Crystal record: SrCaMoO4 (I4mm)

SrCaMoO4 was derived from SrCaRuO4 (I4mm; itself made from Sr2RuO4 by substitution) by replacing Ru by Mo.

How was it computed?
The geometry is from PBE (VASP, 520 eV cutoff) under symmetry constraints. Values from the machine-learned potential MACE-MPA-0 follow a separate relaxation.

Computing times, on virtual CPUs of a shared server
Method | k-points | One run
PBE (VASP) | 10×10×10 | 2.9 min on 2 CPUs
MACE-MPA-0 | n/a | under 1 s on 1 CPU
One run is the wall time to compute the 7-atom cell from scratch, at fixed geometry with those k-points, plus any analysis of its bands, orbitals and charges, which differs between methods.

A machine-learned potential finds that this structure, once disturbed, distorts and gains at least 45 meV per atom. The density of states is a broadened average over interpolated bands, and can be 20% or more from the value at the Fermi level itself.

Where are the atoms?
The crystal is tetragonal (I4mm). Its primitive cell in extended XYZ format, in Å:
7
Lattice="0 -3.8946 0 -3.8946 0 0 1.9473 -1.9473 -6.3612" pbc="T T T"
O 0 -3.895 -2.161
O -1.947 -1.947 -4.277
O -1.947 -3.895 -6.336
O 0 -1.947 -6.336
Ca 0 -3.895 -4.436
Sr -1.947 -1.947 -1.912
Mo -1.947 -1.947 -6.347

What does the calculation predict?
Method | Formation energy (eV/atom) | Volume per atom (Å³) | Density of states at E_F (states/eV per atom)
PBE | −2.489 | 13.78 | 0.36
MACE-MPA-0 | n/a | 14.22 | n/a

It has no band gap in PBE, and the states at the Fermi level are mainly Mo d.

What is known of its stability?
At 0 K, MACE-MPA-0 finds it unstable, with imaginary vibration at the zone centre (down to 91i cm⁻¹).